Relaxed structures: Ti3Au

In Ti3Au, every Ti atom was replaced by Sc, V or Zr. Each began in the structure of Ti3Au, and the atoms and the lattice relaxed within its symmetry.

Sc3Au (Pm-3n), unstable to distortion according to a learned potential, relaxed in PBEsol:
{"group": "Pm-3n", "cell": {"a": 5.447}, "sites": [["Au", "2a", 0, 0, 0], ["Sc", "6c", 0, 0.5, 0.25]]}

Sc3Au (Pm-3n), unstable to distortion according to a learned potential, relaxed in r2SCAN+SOC:
{"group": "Pm-3n", "cell": {"a": 5.493}, "sites": [["Au", "2a", 0, 0, 0], ["Sc", "6c", 0, 0.5, 0.25]]}

Zr3Au (Pm-3n), held on the lattice of Ti3Au, relaxed in r2SCAN:
{"group": "Pm-3n", "cell": {"a": 5.084}, "sites": [["Au", "2a", 0, 0, 0], ["Zr", "6c", 0, 0.5, 0.25]]}

Zr3Au (Pm-3n), held on the lattice of Ti3Au, relaxed in PBEsol:
{"group": "Pm-3n", "cell": {"a": 5.041}, "sites": [["Au", "2a", 0, 0, 0], ["Zr", "6c", 0, 0.5, 0.25]]}

Zr3Au (Pm-3n), held on the lattice of Ti3Au, relaxed in r2SCAN+SOC:
{"group": "Pm-3n", "cell": {"a": 5.077}, "sites": [["Au", "2a", 0, 0, 0], ["Zr", "6c", 0, 0.5, 0.25]]}
